Relaxed structures: EuZn2CSe

Biaxial strain was applied to EuZn2CSe in the (0001) plane. Positive strain is tensile. Indices refer to the conventional cell of the ordered crystal (P3m1). The atoms and the rest of the lattice relaxed, so that the only stress is the imposed one.

EuZn2CSe (P3m1), -1% biaxial strain in the (0001) plane, spin-polarized, relaxed in PBE (VASP):
{"group": "P3m1", "cell": {"a": 3.824, "c": 7.114}, "sites": [["C", "1a", 0, 0, 0.7208], ["Eu", "1b", "1/3", "2/3", 0.9391], ["Se", "1c", "2/3", "1/3", 0.2466], ["Zn", "1a", 0, 0, 0.4305], ["Zn", "1c", "2/3", "1/3", 0.6631]]}

EuZn2CSe (P3m1), -2% biaxial strain in the (0001) plane, spin-polarized, relaxed in PBE (VASP):
{"group": "P3m1", "cell": {"a": 3.786, "c": 7.165}, "sites": [["C", "1a", 0, 0, 0.7199], ["Eu", "1b", "1/3", "2/3", 0.9395], ["Se", "1c", "2/3", "1/3", 0.2464], ["Zn", "1a", 0, 0, 0.4309], ["Zn", "1c", "2/3", "1/3", 0.6634]]}

EuZn2CSe (P3m1), -3% biaxial strain in the (0001) plane, spin-polarized, relaxed in PBE (VASP):
{"group": "P3m1", "cell": {"a": 3.747, "c": 7.215}, "sites": [["C", "1a", 0, 0, 0.7191], ["Eu", "1b", "1/3", "2/3", 0.9398], ["Se", "1c", "2/3", "1/3", 0.2462], ["Zn", "1a", 0, 0, 0.4313], ["Zn", "1c", "2/3", "1/3", 0.6636]]}

EuZn2CSe (P3m1), -3% biaxial strain in the (0001) plane, other dimensions held, spin-polarized, relaxed in PBE (VASP):
{"group": "P3m1", "cell": {"a": 3.747, "c": 7.063}, "sites": [["C", "1a", 0, 0, 0.7213], ["Eu", "1b", "1/3", "2/3", 0.9408], ["Se", "1c", "2/3", "1/3", 0.2452], ["Zn", "1a", 0, 0, 0.4301], ["Zn", "1c", "2/3", "1/3", 0.6626]]}
